Computed properties of Sr2CaNi3Si6 (C2/m)

This crystal was modelled from SrNiSi2 (R-3m) by replacing 33.3% of the Sr by Ca in an ordered pattern.

How was it computed?
We optimised the atoms and lattice with plane-wave r2SCAN in our DFT code, keeping the symmetry. For comparison we relaxed it with the hybrid HSE06 (our DFT code), PBEsol (our DFT code) and the machine-learned potential MACE-MPA-0.

Computing times, on virtual CPUs of a shared AMD EPYC server
Method | k-points | One run
r2SCAN (our DFT code) | 6×6×6 | 1.7 min on 1 CPU
PBEsol (our DFT code) | 6×6×6 | 57 s on 1 CPU
MS-PBEl (VASP) | 6×6×6 | not given
r2SCAN+rVV10 (our DFT code) | 6×6×6 | 2.2 min on 2 CPUs
HSE06 (our DFT code) | 6×6×6 | 66 s on 8 CPUs
MACE-MPA-0 | n/a | under 1 s on 1 CPU
One run is the wall time to compute the 12-atom cell from scratch, at fixed geometry with those k-points, plus any analysis of its bands, orbitals and charges, which differs between methods.

The properties listed below are for a state with no moment on Ni. HSE06 tends to make a metal's bands too wide and its moments too large, so a GGA is often nearer to measurement. The density of states is a broadened average over interpolated bands, and can be 20% or more from the value at the Fermi level itself.

Where are the atoms?
The crystal is monoclinic (C2/m). Its primitive cell in extended XYZ format, in Å:
12
Lattice="-1.948 -1.1247 -5.6247 -0.0005 6.7423 0.0013 5.8383 3.3708 0.0026" pbc="T T T"
Si 1.926 5.629 -2.167
Si 3.911 2.258 -2.157
Si -0.001 2.225 -2.168
Si -0.021 -0.012 -3.465
Si 1.964 3.359 -3.454
Si 3.891 6.763 -3.453
Ni 1.945 1.123 -2.811
Ni 3.886 4.504 -2.81
Ni 0.004 4.485 -2.811
Ca 0 0 0
Sr 1.946 3.371 0.001
Sr 3.892 6.742 0.003

What is known of its stability?
At 0 K, r2SCAN finds no imaginary vibration at the zone centre. Its r2SCAN energy of mixing from SrNiSi2 and CaNiSi2 in the R-3m structure is +5 meV/atom.

What does the calculation predict?
Method | Formation energy (eV/atom) | Volume per atom (Å³) | Bulk modulus (GPa) | Density of states within 0.4 eV of E_F (states/eV per atom)
r2SCAN | −0.577 | 18.45 | n/a | 0.33
HSE06 | −0.559 | 18.48 | n/a | 0.25
PBEsol | −0.610 | 18.04 | 88 | 0.37
MACE-MPA-0 | −0.557 | 18.55 | 84 | n/a

It has no band gap in r2SCAN. It has none in HSE06 either.